Computed properties of HgSiNP (P-6m2)

The starting structure is that of BN (P-6m2), with B replaced by equal parts of Hg and Si and half of the N replaced by P in one ordered arrangement.

Method
rev-vdW-DF2: plane-wave DFT (VASP), gave the structure
r2SCAN+rVV10: meta-GGA DFT (VASP), at the rev-vdW-DF2 geometry

Computing times, on virtual CPUs of a shared server
Method | k-points | One run
rev-vdW-DF2 (VASP) | 11×11×6 | 84 s on 1 CPU
r2SCAN+rVV10 (VASP) | 11×11×6 | 2.9 min on 1 CPU
One run is the wall time to compute the 4-atom cell from scratch, at fixed geometry with those k-points, plus any analysis of its bands, orbitals and charges, which differs between methods.

A machine-learned potential finds that this structure, once disturbed, distorts and gains at least 990 meV per atom. The density of states is a broadened average over interpolated bands, and can be 20% or more from the value at the Fermi level itself. The formation energy's elemental references include orthorhombic P. The Fermi velocity is from interpolated bands, which at times puts it 10 to 20% too low.

Structure
The crystal is hexagonal (P-6m2). Its primitive cell in extended XYZ format, in Å:
4
Lattice="3.7962 0 0 -1.8981 3.2876 0 0 0 6.2961" pbc="T T T"
N 1.898 1.096 3.148
Si 0 0 0
P 0 2.192 0
Hg 0 2.192 3.148

Stability
In rev-vdW-DF2 it is unstable against its elements.

Properties
Method | Formation energy (eV/atom) | Volume per atom (Å³) | Density of states at E_F (states/eV per atom) | Mean Fermi velocity (10⁵ m/s)
rev-vdW-DF2 | 1.183 | 19.64 | 0.90 | 3.3
r2SCAN+rVV10 | n/a | n/a | 0.82 | 3.6

It has no band gap in rev-vdW-DF2. With 15×15×8 k-points in place of 11×11×6, rev-vdW-DF2 gives a mean Fermi velocity of 3.6 × 10⁵ m/s.